Relaxed structures: TiWBSe

One point defect at a time was put into TiWBSe: Ti vacancy; W vacancy. The perfect cell has 32 atoms. Its lattice was held, and the atoms relaxed.

A neutral Ti vacancy in TiWBSe (P-6m2), 32-atom cell, relaxed in PBEsol (Quantum ESPRESSO):
{"group": "P3m1", "cell": {"a": 6.581, "c": 11.664}, "sites": [["B", "1b", "1/3", "2/3", 0.2483], ["B", "1b", "1/3", "2/3", 0.7466], ["B", "3d", 0.3235, 0.1617, 0.757], ["B", "3d", 0.3329, 0.1664, 0.2477], ["Se", "1a", 0, 0, 0.4996], ["Se", "1c", "2/3", "1/3", 0.998], ["Se", "3d", 0.1639, 0.3277, 0], ["Se", "3d", 0.5001, 0.0003, 0.5016], ["Ti", "1a", 0, 0, 0.1481], ["Ti", "3d", 0.0017, 0.5009, 0.8477], ["Ti", "3d", 0.0058, 0.5029, 0.1481], ["W", "1c", "2/3", "1/3", 0.3414], ["W", "1c", "2/3", "1/3", 0.6562], ["W", "3d", 0.1572, 0.3144, 0.6603], ["W", "3d", 0.1673, 0.3345, 0.3417]]}

A neutral W vacancy in TiWBSe (P-6m2), 32-atom cell, relaxed in PBEsol (Quantum ESPRESSO):
{"group": "P3m1", "cell": {"a": 6.581, "c": 11.664}, "sites": [["B", "1c", "2/3", "1/3", 0.2567], ["B", "1c", "2/3", "1/3", 0.7608], ["B", "3d", 0.1647, 0.3295, 0.253], ["B", "3d", 0.1671, 0.3343, 0.7473], ["Se", "1a", 0, 0, 0.0027], ["Se", "1b", "1/3", "2/3", 0.5069], ["Se", "3d", 0.0002, 0.5001, 0.9996], ["Se", "3d", 0.326, 0.163, 0.4973], ["Ti", "1b", "1/3", "2/3", 0.1454], ["Ti", "1b", "1/3", "2/3", 0.8437], ["Ti", "3d", 0.3301, 0.1651, 0.8482], ["Ti", "3d", 0.3339, 0.167, 0.1528], ["W", "1a", 0, 0, 0.6541], ["W", "3d", 0.0168, 0.5084, 0.3422], ["W", "3d", 0.511, 0.022, 0.6561]]}
